Relaxed structures: Ga2BN2P

Films of Ga2BN2P with (100) faces were cut to different thicknesses. Each has the bulk's composition, and bare surfaces. Indices refer to the conventional cell of the ordered crystal (Imm2). The in-plane lattice was held at the bulk's, and all atoms relaxed.

The (100) surface of Ga2BN2P (Imm2), 4.8 Å film, relaxed in HSE06:
18
Lattice="9.2809 0 0 0 4.6724 0 0 0 16.1965" pbc="T T F"
P 0 3.809 6.217
N 3.324 3.272 6.555
N 5.957 3.272 6.555
Ga 1.699 2.347 6.658
Ga 7.582 2.347 6.658
B 4.64 2.729 6.771
B 0 0.185 8.098
N 1.362 0.958 8.098
N 7.919 0.958 8.098
P 4.64 1.284 8.098
Ga 2.975 4.478 8.098
Ga 6.306 4.478 8.098
B 4.64 2.729 9.426
Ga 1.699 2.347 9.539
Ga 7.582 2.347 9.539
N 3.324 3.272 9.641
N 5.957 3.272 9.641
P 0 3.809 9.98

The (100) surface of Ga2BN2P (Imm2), 4.8 Å film, relaxed in PBEsol:
18
Lattice="9.2806 0 0 0 4.6685 0 0 0 16.1965" pbc="T T F"
P 0 3.825 6.22
N 3.323 3.272 6.546
N 5.957 3.272 6.546
Ga 1.691 2.348 6.662
Ga 7.59 2.348 6.662
B 4.64 2.723 6.767
B 0 0.168 8.098
N 1.356 0.943 8.098
N 7.924 0.943 8.098
P 4.64 1.28 8.098
Ga 2.971 4.47 8.098
Ga 6.31 4.47 8.098
B 4.64 2.723 9.43
Ga 1.691 2.348 9.535
Ga 7.59 2.348 9.535
N 3.323 3.272 9.651
N 5.957 3.272 9.651
P 0 3.825 9.977

The (100) surface of Ga2BN2P (Imm2), 4.8 Å film, relaxed in r2SCAN:
18
Lattice="9.3061 0 0 0 4.6695 0 0 0 16.1965" pbc="T T F"
P 0 3.8 6.204
N 3.334 3.271 6.552
N 5.972 3.271 6.552
Ga 1.703 2.35 6.652
Ga 7.603 2.35 6.652
B 4.653 2.726 6.767
B 0 0.188 8.098
N 1.365 0.955 8.098
N 7.941 0.955 8.098
P 4.653 1.276 8.098
Ga 2.983 4.478 8.098
Ga 6.323 4.478 8.098
B 4.653 2.726 9.43
Ga 1.703 2.35 9.544
Ga 7.603 2.35 9.544
N 3.334 3.271 9.644
N 5.972 3.271 9.644
P 0 3.8 9.992

The (100) surface of Ga2BN2P (Imm2), 4.8 Å film, relaxed in r2SCAN+rVV10:
18
Lattice="9.2885 0 0 0 4.6615 0 0 0 16.1965" pbc="T T F"
P 0 3.797 6.205
N 3.326 3.267 6.552
N 5.962 3.267 6.552
Ga 1.698 2.343 6.653
Ga 7.591 2.343 6.653
B 4.644 2.722 6.766
B 0 0.186 8.098
N 1.362 0.954 8.098
N 7.926 0.954 8.098
P 4.644 1.273 8.098
Ga 2.976 4.468 8.098
Ga 6.313 4.468 8.098
B 4.644 2.722 9.431
Ga 1.698 2.343 9.544
Ga 7.591 2.343 9.544
N 3.326 3.267 9.644
N 5.962 3.267 9.644
P 0 3.797 9.992

The (100) surface of Ga2BN2P (Imm2), 6.4 Å film, relaxed in HSE06:
24
Lattice="9.2809 0 0 0 4.6724 0 0 0 17.7948" pbc="T T F"
P 0 3.808 6.02
Ga 1.677 2.398 6.663
Ga 7.604 2.398 6.663
N 3.341 3.267 6.711
N 5.94 3.267 6.711
B 4.64 2.712 6.974
B 0 0.226 7.856
N 1.371 0.976 7.935
N 7.91 0.976 7.935
Ga 2.966 4.504 8.112
Ga 6.315 4.504 8.112
P 4.64 1.335 8.337
P 0 3.671 9.458
Ga 1.674 2.168 9.683
Ga 7.606 2.168 9.683
B 4.64 2.562 9.939
N 3.269 3.312 9.859
N 6.012 3.312 9.859
B 0 0.376 10.821
Ga 2.963 0.062 11.132
Ga 6.318 0.062 11.132
N 1.299 0.931 11.084
N 7.982 0.931 11.084
P 4.64 1.472 11.775

The (100) surface of Ga2BN2P (Imm2), 6.4 Å film, relaxed in PBEsol:
24
Lattice="9.2806 0 0 0 4.6685 0 0 0 17.7948" pbc="T T F"
P 0 3.823 6.037
Ga 1.668 2.401 6.679
Ga 7.612 2.401 6.679
N 3.34 3.268 6.701
N 5.941 3.268 6.701
B 4.64 2.705 6.963
B 0 0.219 7.873
N 1.366 0.967 7.945
N 7.915 0.967 7.945
Ga 2.965 4.499 8.112
Ga 6.316 4.499 8.112
P 4.64 1.328 8.319
P 0 3.663 9.475
Ga 1.676 2.165 9.683
Ga 7.605 2.165 9.683
B 4.64 2.553 9.922
N 3.275 3.301 9.85
N 6.006 3.301 9.85
B 0 0.371 10.831
Ga 2.972 0.067 11.116
Ga 6.309 0.067 11.116
N 1.301 0.934 11.094
N 7.98 0.934 11.094
P 4.64 1.488 11.757

The (100) surface of Ga2BN2P (Imm2), 6.4 Å film, relaxed in r2SCAN:
24
Lattice="9.3061 0 0 0 4.6695 0 0 0 17.7948" pbc="T T F"
P 0 3.798 6.017
Ga 1.681 2.398 6.66
Ga 7.625 2.398 6.66
N 3.349 3.267 6.705
N 5.957 3.267 6.705
B 4.653 2.711 6.963
B 0 0.224 7.865
N 1.374 0.974 7.938
N 7.932 0.974 7.938
Ga 2.976 4.507 8.106
Ga 6.33 4.507 8.106
P 4.653 1.327 8.32
P 0 3.662 9.475
Ga 1.677 2.172 9.689
Ga 7.629 2.172 9.689
B 4.653 2.559 9.93
N 3.279 3.309 9.857
N 6.027 3.309 9.857
B 0 0.377 10.832
Ga 2.972 0.063 11.135
Ga 6.334 0.063 11.135
N 1.304 0.933 11.09
N 8.002 0.933 11.09
P 4.653 1.463 11.778

The (100) surface of Ga2BN2P (Imm2), 6.4 Å film, relaxed in r2SCAN+rVV10:
24
Lattice="9.2885 0 0 0 4.6615 0 0 0 17.7948" pbc="T T F"
P 0 3.796 6.021
Ga 1.677 2.392 6.661
Ga 7.612 2.392 6.661
N 3.342 3.264 6.703
N 5.947 3.264 6.703
B 4.644 2.707 6.961
B 0 0.223 7.869
N 1.372 0.973 7.943
N 7.917 0.973 7.943
Ga 2.969 4.496 8.11
Ga 6.319 4.496 8.11
P 4.644 1.324 8.319
P 0 3.654 9.476
Ga 1.675 2.165 9.685
Ga 7.613 2.165 9.685
B 4.644 2.554 9.926
N 3.272 3.304 9.852
N 6.016 3.304 9.852
B 0 0.376 10.834
Ga 2.967 0.061 11.133
Ga 6.321 0.061 11.133
N 1.302 0.933 11.091
N 7.986 0.933 11.091
P 4.644 1.466 11.774

The (100) surface of Ga2BN2P (Imm2), 8.0 Å film, relaxed in HSE06:
30
Lattice="9.2809 0 0 0 4.6724 0 0 0 19.393" pbc="T T F"
P 0 3.833 6.181
N 3.325 3.298 6.615
N 5.956 3.298 6.615
Ga 1.687 2.393 6.705
Ga 7.594 2.393 6.705
B 4.64 2.748 6.824
B 0 0.221 8.024
N 1.367 0.992 8.053
N 7.914 0.992 8.053
P 4.64 1.342 8.134
Ga 2.975 4.5 8.09
Ga 6.306 4.5 8.09
Ga 1.666 2.128 9.697
Ga 7.615 2.128 9.697
B 4.64 2.594 9.697
N 3.243 3.329 9.697
N 6.038 3.329 9.697
P 0 3.736 9.697
N 1.367 0.992 11.34
N 7.914 0.992 11.34
P 4.64 1.342 11.259
Ga 2.975 4.5 11.303
Ga 6.306 4.5 11.303
B 0 0.221 11.369
B 4.64 2.748 12.569
Ga 1.687 2.393 12.688
Ga 7.594 2.393 12.688
N 3.325 3.298 12.778
N 5.956 3.298 12.778
P 0 3.833 13.212

The (100) surface of Ga2BN2P (Imm2), 8.0 Å film, relaxed in PBEsol:
30
Lattice="9.2806 0 0 0 4.6685 0 0 0 19.393" pbc="T T F"
P 0 3.848 6.188
N 3.324 3.298 6.612
N 5.956 3.298 6.612
Ga 1.679 2.397 6.716
Ga 7.602 2.397 6.716
B 4.64 2.743 6.824
B 0 0.214 8.03
N 1.361 0.985 8.058
N 7.919 0.985 8.058
P 4.64 1.336 8.131
Ga 2.972 4.496 8.093
Ga 6.309 4.496 8.093
Ga 1.665 2.127 9.697
Ga 7.615 2.127 9.697
B 4.64 2.589 9.697
N 3.248 3.32 9.697
N 6.033 3.32 9.697
P 0 3.73 9.697
N 1.361 0.985 11.335
N 7.919 0.985 11.335
P 4.64 1.336 11.262
Ga 2.972 4.496 11.3
Ga 6.309 4.496 11.3
B 0 0.214 11.363
B 4.64 2.743 12.569
Ga 1.679 2.397 12.677
Ga 7.602 2.397 12.677
N 3.324 3.298 12.781
N 5.956 3.298 12.781
P 0 3.848 13.205

The (100) surface of Ga2BN2P (Imm2), 8.0 Å film, relaxed in r2SCAN:
30
Lattice="9.3061 0 0 0 4.6695 0 0 0 19.393" pbc="T T F"
P 0 3.824 6.168
N 3.335 3.298 6.611
N 5.971 3.298 6.611
Ga 1.691 2.395 6.699
Ga 7.615 2.395 6.699
B 4.653 2.747 6.818
B 0 0.222 8.023
N 1.37 0.992 8.052
N 7.936 0.992 8.052
P 4.653 1.333 8.124
Ga 2.984 4.5 8.088
Ga 6.322 4.5 8.088
Ga 1.667 2.132 9.697
Ga 7.639 2.132 9.697
B 4.653 2.586 9.697
N 3.252 3.325 9.697
N 6.054 3.325 9.697
P 0 3.727 9.697
N 1.37 0.992 11.341
N 7.936 0.992 11.341
P 4.653 1.333 11.269
Ga 2.984 4.5 11.305
Ga 6.322 4.5 11.305
B 0 0.222 11.37
B 4.653 2.747 12.575
Ga 1.691 2.395 12.694
Ga 7.615 2.395 12.694
N 3.335 3.298 12.782
N 5.971 3.298 12.782
P 0 3.824 13.225

The (100) surface of Ga2BN2P (Imm2), 8.0 Å film, relaxed in r2SCAN+rVV10:
30
Lattice="9.2885 0 0 0 4.6615 0 0 0 19.393" pbc="T T F"
P 0 3.822 6.172
N 3.327 3.294 6.613
N 5.962 3.294 6.613
Ga 1.686 2.389 6.701
Ga 7.602 2.389 6.701
B 4.644 2.742 6.819
B 0 0.22 8.026
N 1.368 0.99 8.056
N 7.921 0.99 8.056
P 4.644 1.33 8.127
Ga 2.977 4.491 8.091
Ga 6.312 4.491 8.091
Ga 1.664 2.126 9.697
Ga 7.624 2.126 9.697
B 4.644 2.582 9.697
N 3.245 3.32 9.697
N 6.044 3.32 9.697
P 0 3.719 9.697
N 1.368 0.99 11.337
N 7.921 0.99 11.337
P 4.644 1.33 11.266
Ga 2.977 4.491 11.302
Ga 6.312 4.491 11.302
B 0 0.22 11.367
B 4.644 2.742 12.574
Ga 1.686 2.389 12.692
Ga 7.602 2.389 12.692
N 3.327 3.294 12.78
N 5.962 3.294 12.78
P 0 3.822 13.221

The (100) surface of Ga2BN2P (Imm2), 9.6 Å film, relaxed in HSE06:
36
Lattice="9.2809 0 0 0 4.6724 0 0 0 20.9913" pbc="T T F"
P 0 3.837 6.1
Ga 1.684 2.412 6.682
Ga 7.597 2.412 6.682
N 3.333 3.3 6.669
N 5.948 3.3 6.669
B 4.64 2.747 6.898
B 0 0.233 7.944
N 1.371 1.002 8.001
N 7.91 1.002 8.001
Ga 2.971 4.512 8.119
Ga 6.31 4.512 8.119
P 4.64 1.346 8.223
P 0 3.742 9.575
Ga 1.665 2.14 9.676
Ga 7.616 2.14 9.676
B 4.64 2.586 9.794
N 3.253 3.335 9.761
N 6.028 3.335 9.761
B 0 0.25 11.197
N 1.387 0.999 11.23
N 7.894 0.999 11.23
Ga 2.975 4.476 11.315
Ga 6.306 4.476 11.315
P 4.64 1.405 11.416
P 0 3.682 12.768
Ga 1.67 2.175 12.872
Ga 7.611 2.175 12.872
B 4.64 2.57 13.048
N 3.27 3.338 12.991
N 6.011 3.338 12.991
B 0 0.411 14.093
Ga 2.956 0.075 14.309
Ga 6.325 0.075 14.309
N 1.308 0.964 14.322
N 7.973 0.964 14.322
P 4.64 1.501 14.891

The (100) surface of Ga2BN2P (Imm2), 9.6 Å film, relaxed in PBEsol:
36
Lattice="9.2806 0 0 0 4.6685 0 0 0 20.9913" pbc="T T F"
P 0 3.854 6.118
Ga 1.675 2.416 6.698
Ga 7.606 2.416 6.698
N 3.331 3.302 6.664
N 5.95 3.302 6.664
B 4.64 2.742 6.892
B 0 0.228 7.96
N 1.365 0.996 8.012
N 7.916 0.996 8.012
Ga 2.968 4.509 8.121
Ga 6.313 4.509 8.121
P 4.64 1.34 8.211
P 0 3.735 9.59
Ga 1.664 2.139 9.681
Ga 7.616 2.139 9.681
B 4.64 2.58 9.783
N 3.257 3.326 9.756
N 6.024 3.326 9.756
B 0 0.245 11.208
N 1.384 0.991 11.235
N 7.897 0.991 11.235
Ga 2.976 4.473 11.311
Ga 6.305 4.473 11.311
P 4.64 1.401 11.402
P 0 3.674 12.781
Ga 1.672 2.175 12.87
Ga 7.608 2.175 12.87
B 4.64 2.563 13.031
N 3.276 3.33 12.979
N 6.005 3.33 12.979
B 0 0.408 14.099
Ga 2.965 0.081 14.293
Ga 6.315 0.081 14.293
N 1.31 0.967 14.327
N 7.971 0.967 14.327
P 4.64 1.519 14.873

The (100) surface of Ga2BN2P (Imm2), 9.6 Å film, relaxed in r2SCAN:
36
Lattice="9.3061 0 0 0 4.6695 0 0 0 20.9913" pbc="T T F"
P 0 3.828 6.093
Ga 1.688 2.413 6.676
Ga 7.618 2.413 6.676
N 3.341 3.301 6.662
N 5.965 3.301 6.662
B 4.653 2.747 6.886
B 0 0.234 7.948
N 1.374 1.002 8.002
N 7.932 1.002 8.002
Ga 2.98 4.513 8.114
Ga 6.326 4.513 8.114
P 4.653 1.338 8.206
P 0 3.732 9.58
Ga 1.666 2.143 9.677
Ga 7.64 2.143 9.677
B 4.653 2.579 9.786
N 3.261 3.331 9.758
N 6.045 3.331 9.758
B 0 0.244 11.205
N 1.392 0.996 11.233
N 7.914 0.996 11.233
Ga 2.987 4.478 11.314
Ga 6.319 4.478 11.314
P 4.653 1.397 11.411
P 0 3.673 12.785
Ga 1.673 2.178 12.878
Ga 7.633 2.178 12.878
B 4.653 2.569 13.043
N 3.279 3.337 12.99
N 6.027 3.337 12.99
B 0 0.412 14.105
Ga 2.965 0.078 14.315
Ga 6.341 0.078 14.315
N 1.312 0.966 14.329
N 7.994 0.966 14.329
P 4.653 1.493 14.898

The (100) surface of Ga2BN2P (Imm2), 9.6 Å film, relaxed in r2SCAN+rVV10:
36
Lattice="9.2885 0 0 0 4.6615 0 0 0 20.9913" pbc="T T F"
P 0 3.826 6.098
Ga 1.683 2.407 6.681
Ga 7.605 2.407 6.681
N 3.334 3.297 6.665
N 5.955 3.297 6.665
B 4.644 2.742 6.889
B 0 0.232 7.953
N 1.371 1.001 8.007
N 7.917 1.001 8.007
Ga 2.973 4.504 8.119
Ga 6.316 4.504 8.119
P 4.644 1.335 8.209
P 0 3.724 9.583
Ga 1.664 2.138 9.678
Ga 7.625 2.138 9.678
B 4.644 2.574 9.787
N 3.254 3.326 9.758
N 6.034 3.326 9.758
B 0 0.244 11.205
N 1.39 0.995 11.233
N 7.898 0.995 11.233
Ga 2.98 4.469 11.313
Ga 6.308 4.469 11.313
P 4.644 1.393 11.408
P 0 3.666 12.782
Ga 1.671 2.174 12.872
Ga 7.617 2.174 12.872
B 4.644 2.563 13.038
N 3.273 3.331 12.984
N 6.016 3.331 12.984
B 0 0.412 14.103
Ga 2.961 0.076 14.31
Ga 6.328 0.076 14.31
N 1.311 0.967 14.326
N 7.978 0.967 14.326
P 4.644 1.495 14.893
